Monoclinic Cs5HBr4 from first principles

This crystal was modelled from Cs5HF4 (C2/m) by replacing F by Br.

Structure relaxed by r2SCAN in our DFT code. Also run on that structure: the hybrid HSE06 (VASP) and the hybrid DD-RSH-CAM+SOC (our DFT code). Relaxed separately: PBEsol (our DFT code).

Computing times, on virtual CPUs of a shared AMD EPYC server
Method | k-points | One run
r2SCAN (our DFT code) | 6×6×6 | 89 s on 2 CPUs
PBEsol (our DFT code) | 6×6×6 | 1.8 min on 1 CPU
r2SCAN-L (VASP) | 6×6×6 | not given
r2SCAN+D3(BJ)-ATM+SOC (our DFT code) | 6×6×6 | 96 s on 4 CPUs
DD-RSH-CAM+SOC (our DFT code) | 4×4×4 | 7.3 min on 12 CPUs
HSE06 (VASP) | 4×4×4 | not given
One run is the wall time to compute the 10-atom cell from scratch, at fixed geometry with those k-points, plus any analysis of its bands, orbitals and charges, which differs between methods. One run of DD-RSH-CAM+SOC (our DFT code) leaves out the run for its permittivity. Semilocal runs correct the energies, forces and stresses of HSE06 (VASP) for a coarse k-mesh, and a single run's time leaves them out.

The formation energy's elemental references include the Br2 molecule. DD-RSH-CAM is a range-separated dielectric-dependent hybrid on PBE, with full exact exchange at short range and a share 1/ε∞ at long range. Its range is here the published mean, and isn't fitted. By the cell's electronic permittivity in r2SCAN, 1/ε∞ is 39.8%. The HSE06 k-mesh is coarse, which can put its gap about 0.05 eV off.

data_Cs5HBr4
_symmetry_space_group_name_H-M 'C2/m'
_symmetry_Int_Tables_number 12
_cell_length_a 16.824
_cell_length_b 5.056
_cell_length_c 12.424
_cell_angle_alpha 90
_cell_angle_beta 119.54
_cell_angle_gamma 90
loop_
_atom_site_label
_atom_site_fract_x
_atom_site_fract_y
_atom_site_fract_z
H1 0 0 0.5
Br1 0.1951 0 0.3085
Br2 0.3945 0 0.0981
Cs1 0 0 0
Cs2 0.1952 0 0.7836
Cs3 0.5882 0 0.4094

Property | Method and value
Band gap (eV) | r2SCAN gives 3.54, HSE06 gives 4.08, PBEsol gives 3.09, DD-RSH-CAM+SOC gives 5.94
Formation energy (eV/atom) | r2SCAN gives −1.733, PBEsol gives −1.551
Volume per atom (Å³) | r2SCAN gives 45.97, PBEsol gives 43.68
Mean static permittivity | r2SCAN gives 6.2, PBEsol gives 7.0
Bulk modulus (GPa) | PBEsol gives 11
Harmonic-mean electron mass (m_e) | r2SCAN gives 0.896, PBEsol gives 0.954
Mean electronic permittivity | r2SCAN gives 2.51, PBEsol gives 2.74
Shear modulus (GPa) | PBEsol gives 6

In r2SCAN the gap is indirect; the valence edge is mainly H s. Local-orbital PBEsol in the program CP2K disagrees on the harmonic-mean electron mass, giving 0.620 m_e.

At 0 K, r2SCAN finds no imaginary vibration at the zone centre.